Relaxed structures: MnMoO4

In MnMoO4, every Mn atom was replaced by Mg, Ca, Cu or Hg. Each began in the structure of MnMoO4, and the atoms and the lattice relaxed within its symmetry.

CaMoO4 (I41/a), relaxed in rVV10:
{"group": "I4_1/a", "origin": 2, "cell": {"a": 5.258, "c": 11.468}, "sites": [["Ca", "4a", 0, 0.25, 0.125], ["Mo", "4b", 0, 0.25, 0.625], ["O", "16f", 0.1507, 0.4945, 0.71]]}

HgMoO4 (C2/c), held on the lattice of MnMoO4, relaxed in rVV10:
{"group": "C2/c", "cell": {"a": 6.576, "b": 11.967, "c": 4.886, "beta": 130.88}, "sites": [["Hg", "4e", 0, 0.1249, 0.75], ["Mo", "4e", 0, 0.389, 0.25], ["O", "8f", 0.162, 0.2931, 0.1703], ["O", "8f", 0.2434, 0.4615, 0.6761]]}
